Relaxed structures: HfZr3N4

Shear strain was applied to HfZr3N4 between [100] and [001]. The strain is the decrease of the right angle between them, in hundredths of a radian. Indices refer to the conventional cell of the ordered crystal (Cmmm). On the cubic axes of the simpler crystal in which Zr and Hf aren't told apart, [001] is of the type <110> and [100] is of the type <110>. Only the atoms relaxed in the strained cells.

HfZr3N4 (Cmmm), +1.12% shear strain between [100] and [001], relaxed in r2SCAN (VASP):
{"group": "C2/m", "cell": {"a": 6.469, "b": 9.141, "c": 3.228, "beta": 90.64}, "sites": [["Hf", "2a", 0, 0, 0], ["N", "4g", 0, 0.2453, 0], ["N", "4i", 0.2408, 0, 0.5004], ["Zr", "2b", 0, 0.5, 0], ["Zr", "4f", 0.25, 0.25, 0.5]]}

HfZr3N4 (Cmmm), +1.12% shear strain between [100] and [001], relaxed in PBEsol (VASP):
{"group": "C2/m", "cell": {"a": 6.422, "b": 9.081, "c": 3.208, "beta": 90.64}, "sites": [["Hf", "2a", 0, 0, 0], ["N", "4g", 0, 0.2463, 0], ["N", "4i", 0.2427, 0, 0.5003], ["Zr", "2b", 0, 0.5, 0], ["Zr", "4f", 0.25, 0.25, 0.5]]}

HfZr3N4 (Cmmm), +2.25% shear strain between [100] and [001], relaxed in r2SCAN (VASP):
{"group": "C2/m", "cell": {"a": 6.469, "b": 9.141, "c": 3.228, "beta": 91.29}, "sites": [["Hf", "2a", 0, 0, 0], ["N", "4g", 0, 0.2453, 0], ["N", "4i", 0.2408, 0, 0.5007], ["Zr", "2b", 0, 0.5, 0], ["Zr", "4f", 0.25, 0.25, 0.5]]}

HfZr3N4 (Cmmm), +2.25% shear strain between [100] and [001], relaxed in PBEsol (VASP):
{"group": "C2/m", "cell": {"a": 6.422, "b": 9.081, "c": 3.208, "beta": 91.29}, "sites": [["Hf", "2a", 0, 0, 0], ["N", "4g", 0, 0.2463, 0], ["N", "4i", 0.2428, 0, 0.5006], ["Zr", "2b", 0, 0.5, 0], ["Zr", "4f", 0.25, 0.25, 0.5]]}

HfZr3N4 (Cmmm), +3.38% shear strain between [100] and [001], relaxed in r2SCAN (VASP):
{"group": "C2/m", "cell": {"a": 6.47, "b": 9.141, "c": 3.228, "beta": 91.94}, "sites": [["Hf", "2a", 0, 0, 0], ["N", "4g", 0, 0.2452, 0], ["N", "4i", 0.2408, 0, 0.5011], ["Zr", "2b", 0, 0.5, 0], ["Zr", "4f", 0.25, 0.25, 0.5]]}

HfZr3N4 (Cmmm), +3.38% shear strain between [100] and [001], relaxed in PBEsol (VASP):
{"group": "C2/m", "cell": {"a": 6.423, "b": 9.081, "c": 3.208, "beta": 91.94}, "sites": [["Hf", "2a", 0, 0, 0], ["N", "4g", 0, 0.2462, 0], ["N", "4i", 0.2428, 0, 0.501], ["Zr", "2b", 0, 0.5, 0], ["Zr", "4f", 0.25, 0.25, 0.5]]}
